Monoclinic Ag2TeSeS from first principles

Ag2TeSeS was modelled from Ag2Te2S (C2/m) by replacing 50% of the Te by Se in an ordered pattern.

VASP relaxed the cell in r2SCAN, with PBE PAW potentials (S, Se, Ag, Te), a 450 eV cutoff, Gaussian smearing of 0.1 eV. That geometry also served for the hybrid HSE06 (VASP). A copy was also relaxed with PBEsol (VASP).

Computing times, on virtual CPUs of a shared AMD EPYC server
Method | k-points | One run
r2SCAN (VASP) | 8×5×8 | not given
r2SCAN (GPAW) | 8×5×8 | 21 min on 8 CPUs
PBEsol (VASP) | 8×5×8 | not given
HSE06 (VASP) | 8×6×8 | not given
One run is the wall time to compute the 10-atom cell from scratch, at fixed geometry with those k-points, plus any analysis of its bands, orbitals and charges, which differs between methods. HSE06 (VASP) takes its exact exchange from every second k-point along each axis.

The formation energy's elemental references include the S8 molecule. HSE06 tends to make a metal's bands too wide and its moments too large, so a GGA is often nearer to measurement. The density of states is a broadened average over interpolated bands, and can be 20% or more from the value at the Fermi level itself.

{"space_group": "Cm (No. 8)", "abc_angstrom": [16.775, 4.229, 7.165], "angles": [90, 92.1, 90], "sites": [["S", "2a", 0.3666, 0, 0.957], ["S", "2a", 0.6399, 0, 0.0534], ["Ag", "2a", 0.0706, 0, 0.1281], ["Ag", "2a", 0.9371, 0, 0.873], ["Ag", "2a", 0.3297, 0, 0.3142], ["Ag", "2a", 0.6577, 0, 0.6711], ["Se", "2a", 0.0531, 0, 0.6419], ["Te", "2a", 0.9492, 0, 0.3667], ["Te", "2a", 0.2712, 0, 0.6958], ["Se", "2a", 0.7249, 0, 0.2987]]}

Property | r2SCAN | HSE06 | PBEsol
Formation energy (eV/atom) | −0.028 | n/a | 0.019
Volume per atom (Å³) | 25.40 | n/a | 24.26
Density of states within 0.4 eV of E_F (states/eV per atom) | 0.38 | 0.33 | 0.38

It has no band gap in r2SCAN. It has none in HSE06 either.

At 0 K, the machine-learned potential PET-OMat-S finds no imaginary vibration in a supercell of 20 atoms.